Computed properties of SrZn2In (F-43m)

SrZn2In was derived from SrMg2In (F-43m) by replacing Mg by Zn.

The geometry is from r2SCAN (our DFT code, 500 eV cutoff) under symmetry constraints. Values from the hybrid HSE06 (our DFT code) follow a separate relaxation.

Computing times, on virtual CPUs of a shared Intel Xeon server
Method | k-points | One run
r2SCAN (our DFT code) | 8×8×8 | 71 s on 1 CPU
rSCAN (VASP) | 8×8×8 | not given
HSE06 (our DFT code) | 7×7×7 | 2.3 min on 2 CPUs
HISS (our DFT code) | 7×7×7 | 2.5 min on 2 CPUs
One run is the wall time to compute the 4-atom cell from scratch, at fixed geometry with those k-points, plus any analysis of its bands, orbitals and charges, which differs between methods.

A machine-learned potential finds that this structure, once disturbed, distorts and gains at least 142 meV per atom. The plasma energy is the unscreened one, from the bands' slopes on the Fermi surface, which was sampled on a fine grid of its own, and not on the k-mesh. It is not the plasmon's energy, which is shifted by transitions between bands. Among metals that have been measured, Drude fits to optical data mostly come within 10% of such values for simple and noble metals. They are up to about 40% lower for transition metals and their compounds, and lower still for strongly correlated ones. The product ρλ of resistivity and mean free path follows from the Fermi surface alone, which was sampled on a fine grid of its own, and not on the k-mesh. It assumes one mean free path λ for all electrons, and gives neither ρ nor λ by itself. The smaller it is, the less resistivity a thin film's or wire's surfaces add. As a guide to real films it is rough: among metals that have been measured, fits to resistivity against thickness match it for some, and are larger for most, at times tenfold. HSE06 tends to make a metal's bands too wide and its moments too large, so a GGA is often nearer to measurement.

The crystal is cubic (F-43m). Its primitive cell in POSCAR format:
SrZn2In
1.0
0 3.5842 3.5842
3.5842 0 3.5842
3.5842 3.5842 0
Zn Sr In
2 1 1
Direct
0.5 0.5 0.5
0.75 0.75 0.75
0 0 0
0.25 0.25 0.25

Property | r2SCAN | HSE06
Formation energy (eV/atom) | −0.089 | −0.089
Volume per atom (Å³) | 23.02 | 23.64
Drude plasma energy (mean over directions), in eV | 6.38 | n/a
Resistivity times mean free path, ρλ (mean over directions), in 10⁻¹⁶ Ω m² | 13.1 | n/a

It has no band gap in r2SCAN. It has none in HSE06 or HISS either. Local-orbital LDA in the program SIESTA disagrees on the volume per atom, giving 20.72 Å³. LDA in the program Quantum ESPRESSO disagrees on the volume per atom, giving 21.03 Å³.

At 0 K, r2SCAN finds no imaginary vibration at the zone centre, though PBEsol in our DFT code finds almost no stiffness against one strain.